Relaxed structures: Nb2MoRu4Ag

One point defect at a time was put into Nb2MoRu4Ag: Mo-on-Nb antisite (8-fold site); Ag vacancy; Ru-on-Ag antisite. The perfect cell has 32 atoms. Its lattice was held, and the atoms relaxed.

A neutral Mo-on-Nb antisite (8-fold site) in Nb2MoRu4Ag (P4/mmm), 32-atom cell, relaxed in r2SCAN:
{"group": "I4/mmm", "cell": {"a": 8.733, "c": 12.847}, "sites": [["Ag", "8f", 0.25, 0.25, 0.25], ["Mo", "2a", 0, 0, 0], ["Mo", "8h", 0.2393, 0.2393, 0], ["Nb", "2b", 0, 0, 0.5], ["Nb", "4c", 0, 0.5, 0], ["Nb", "4d", 0, 0.5, 0.25], ["Nb", "4e", 0, 0, 0.2466], ["Ru", "16n", 0, 0.2494, 0.3826], ["Ru", "16n", 0, 0.2543, 0.1225]]}

A neutral Mo-on-Nb antisite (8-fold site) in Nb2MoRu4Ag (P4/mmm), 32-atom cell, relaxed in PBEsol:
{"group": "I4/mmm", "cell": {"a": 8.507, "c": 13.31}, "sites": [["Ag", "8f", 0.25, 0.25, 0.25], ["Mo", "2a", 0, 0, 0], ["Mo", "8h", 0.236, 0.236, 0], ["Nb", "2b", 0, 0, 0.5], ["Nb", "4c", 0, 0.5, 0], ["Nb", "4d", 0, 0.5, 0.25], ["Nb", "4e", 0, 0, 0.2506], ["Ru", "16n", 0, 0.2506, 0.1236], ["Ru", "16n", 0, 0.2507, 0.3841]]}
